Relaxed structures: Ca3MgN

In Ca3MgN, one Mg atom in 8 was replaced by Fe, Pb or Bi. All runs used one cell of 40 atoms, in which the atoms and the lattice relaxed.

Ca3MgN (Pm-3m), relaxed in r2SCAN+rVV10:
{"group": "Pm-3m", "cell": {"a": 4.986}, "sites": [["Ca", "3c", 0, 0.5, 0.5], ["Mg", "1a", 0, 0, 0], ["N", "1b", 0.5, 0.5, 0.5]]}

Fe substituting for Mg in Ca3MgN (Pm-3m), 1 in 8, spin-polarized, relaxed in r2SCAN (doubtful: the cells may be in different spin or electronic states, so their differences needn't come from the stated change):
{"group": "Pm-3m", "cell": {"a": 9.971}, "sites": [["Ca", "12i", 0, 0.2465, 0.2465], ["Ca", "12j", 0.2492, 0.2492, 0.5], ["Fe", "1a", 0, 0, 0], ["Mg", "1b", 0.5, 0.5, 0.5], ["Mg", "3c", 0, 0.5, 0.5], ["Mg", "3d", 0, 0, 0.5], ["N", "8g", 0.2492, 0.2492, 0.2492]]}

Fe substituting for Mg in Ca3MgN (Pm-3m), 1 in 8, spin-polarized, relaxed in PBEsol:
{"group": "Pm-3m", "cell": {"a": 9.865}, "sites": [["Ca", "12i", 0, 0.2458, 0.2458], ["Ca", "12j", 0.2491, 0.2491, 0.5], ["Fe", "1a", 0, 0, 0], ["Mg", "1b", 0.5, 0.5, 0.5], ["Mg", "3c", 0, 0.5, 0.5], ["Mg", "3d", 0, 0, 0.5], ["N", "8g", 0.249, 0.249, 0.249]]}

Fe substituting for Mg in Ca3MgN (Pm-3m), 1 in 8, spin-polarized, relaxed in r2SCAN+rVV10 (doubtful: the cells may be in different spin or electronic states, so their differences needn't come from the stated change):
{"group": "Pm-3m", "cell": {"a": 9.939}, "sites": [["Ca", "12i", 0, 0.2465, 0.2465], ["Ca", "12j", 0.2493, 0.2493, 0.5], ["Fe", "1a", 0, 0, 0], ["Mg", "1b", 0.5, 0.5, 0.5], ["Mg", "3c", 0, 0.5, 0.5], ["Mg", "3d", 0, 0, 0.5], ["N", "8g", 0.2491, 0.2491, 0.2491]]}

Pb substituting for Mg in Ca3MgN (Pm-3m), 1 in 8, relaxed in r2SCAN:
{"group": "Pm-3m", "cell": {"a": 9.973}, "sites": [["Ca", "12i", 0, 0.2476, 0.2476], ["Ca", "12j", 0.2497, 0.2497, 0.5], ["Mg", "1b", 0.5, 0.5, 0.5], ["Mg", "3c", 0, 0.5, 0.5], ["Mg", "3d", 0, 0, 0.5], ["N", "8g", 0.2492, 0.2492, 0.2492], ["Pb", "1a", 0, 0, 0]]}

Pb substituting for Mg in Ca3MgN (Pm-3m), 1 in 8, relaxed in PBEsol:
{"group": "Pm-3m", "cell": {"a": 9.879}, "sites": [["Ca", "12i", 0, 0.2476, 0.2476], ["Ca", "12j", 0.2497, 0.2497, 0.5], ["Mg", "1b", 0.5, 0.5, 0.5], ["Mg", "3c", 0, 0.5, 0.5], ["Mg", "3d", 0, 0, 0.5], ["N", "8g", 0.2495, 0.2495, 0.2495], ["Pb", "1a", 0, 0, 0]]}

Pb substituting for Mg in Ca3MgN (Pm-3m), 1 in 8, relaxed in r2SCAN+rVV10:
{"group": "Pm-3m", "cell": {"a": 9.944}, "sites": [["Ca", "12i", 0, 0.2475, 0.2475], ["Ca", "12j", 0.2497, 0.2497, 0.5], ["Mg", "1b", 0.5, 0.5, 0.5], ["Mg", "3c", 0, 0.5, 0.5], ["Mg", "3d", 0, 0, 0.5], ["N", "8g", 0.2492, 0.2492, 0.2492], ["Pb", "1a", 0, 0, 0]]}

Bi substituting for Mg in Ca3MgN (Pm-3m), 1 in 8, relaxed in r2SCAN:
{"group": "Pm-3m", "cell": {"a": 9.971}, "sites": [["Bi", "1a", 0, 0, 0], ["Ca", "12i", 0, 0.2478, 0.2478], ["Ca", "12j", 0.2492, 0.2492, 0.5], ["Mg", "1b", 0.5, 0.5, 0.5], ["Mg", "3c", 0, 0.5, 0.5], ["Mg", "3d", 0, 0, 0.5], ["N", "8g", 0.2485, 0.2485, 0.2485]]}

Bi substituting for Mg in Ca3MgN (Pm-3m), 1 in 8, relaxed in PBEsol:
{"group": "Pm-3m", "cell": {"a": 9.877}, "sites": [["Bi", "1a", 0, 0, 0], ["Ca", "12i", 0, 0.2479, 0.2479], ["Ca", "12j", 0.2492, 0.2492, 0.5], ["Mg", "1b", 0.5, 0.5, 0.5], ["Mg", "3c", 0, 0.5, 0.5], ["Mg", "3d", 0, 0, 0.5], ["N", "8g", 0.2489, 0.2489, 0.2489]]}

Bi substituting for Mg in Ca3MgN (Pm-3m), 1 in 8, relaxed in r2SCAN+rVV10:
{"group": "Pm-3m", "cell": {"a": 9.942}, "sites": [["Bi", "1a", 0, 0, 0], ["Ca", "12i", 0, 0.2477, 0.2477], ["Ca", "12j", 0.2492, 0.2492, 0.5], ["Mg", "1b", 0.5, 0.5, 0.5], ["Mg", "3c", 0, 0.5, 0.5], ["Mg", "3d", 0, 0, 0.5], ["N", "8g", 0.2486, 0.2486, 0.2486]]}
